Magnetic moments of PrMn5Sn (Pnma)

The starting structure is that of CeCu5Sn (Pnma), with Ce replaced by Pr, and Cu replaced by Mn.

VASP relaxed the atoms and the lattice in PBE, with PBE PAW potentials (Mn_pv, Sn_d, Pr_3), a 520 eV cutoff, Gaussian smearing of 0.1 eV and 3×5×3 k-points along the computed cell's own vectors. The spins are collinear and spin–orbit coupling is left out, so no moment has an orbital part. An atom's moment is the part within a sphere round it, so the atoms' moments needn't add up to the cell's. In a test, such moments on V to Ni lay typically 0.2 to 0.4 μB from measured ordered moments.

Computing times, on virtual CPUs of a shared Intel Xeon server
Method | k-points | Work | Runs | Total CPU time
PBE (VASP) | 3×5×3 | 1 cell of 28 atoms, relaxed | 4 | 16 h
A total includes any relaxation, mostly from another method's geometry, and further runs for band edges, spin states, other properties or references, whose cells and meshes can differ.

The 4f electrons of Pr are frozen in the core, as in Pr³⁺, so no computed moment includes theirs. By Hund's rules the free ion has 3.2 μB, from spin and orbit together, and a crystal's field can lower that. The PBE formation energy is against the pure elements, each relaxed by the same method, and has no fitted corrections. In a test on known compounds, such values lay typically 0.05 eV per atom from measured enthalpies, and over 0.18 in one case of ten.

The crystal is orthorhombic (Pnma). Its 28-atom cell in extended XYZ format, in Å:
28
Lattice="8.4114 0 0 0 5.087 0 0 0 10.7703" pbc="T T T"
Mn 0.499 2.542 8.779
Mn 0.499 0.001 8.779
Mn 7.912 5.086 1.991
Mn 2.538 3.815 8.073
Mn 5.873 1.272 2.697
Mn 7.965 1.272 4.162
Mn 4.705 2.542 7.376
Mn 4.83 1.272 5.175
Mn 3.707 5.086 3.394
Mn 4.652 3.815 9.548
Mn 3.582 3.815 5.595
Mn 0.624 1.272 0.21
Mn 7.912 2.545 1.991
Mn 6.744 3.815 8.082
Mn 7.787 3.815 10.56
Mn 0.447 3.815 6.608
Mn 4.705 0.001 7.376
Mn 3.759 1.272 1.223
Mn 1.667 1.272 2.688
Mn 3.707 2.545 3.394
Sn 2.998 1.272 9.26
Sn 7.204 1.272 6.895
Sn 5.414 3.815 1.51
Sn 1.208 3.815 3.875
Pr 6.416 3.815 4.715
Pr 1.995 1.272 6.055
Pr 2.21 3.815 0.67
Pr 6.201 1.272 10.1

Spin moments in μB, without the 4f electrons of Pr, in the same order of atoms:
PBE: −2.26 −2.26 −2.26 2.40 2.40 2.94 −2.26 2.72 −2.26 2.94 2.72 2.72 −2.26 2.40 2.72 2.94 −2.26 2.94 2.40 −2.26 −0.02 −0.02 −0.02 −0.02 −0.03 −0.03 −0.03 −0.03

Net spin moment of the 28-atom cell, without the 4f electrons of Pr: PBE gives 14.36 μB
Formation energy: PBE gives 0.040 eV/atom
Volume: PBE gives 16.46 Å³ per atom

In PBE the state given has antiparallel spins that don't cancel, and no gap or one of under 0.1 eV. Its spins started with sizes of 4 μB on Mn. The crystal was relaxed from a start with parallel spins. No other order was tried, so the true one is left open. The relaxation kept the symmetry of the atoms and their starting spins. Any distortions of under 0.02 Å were then averaged out.

As the formation energy is positive, the crystal is unstable against its elements in this method.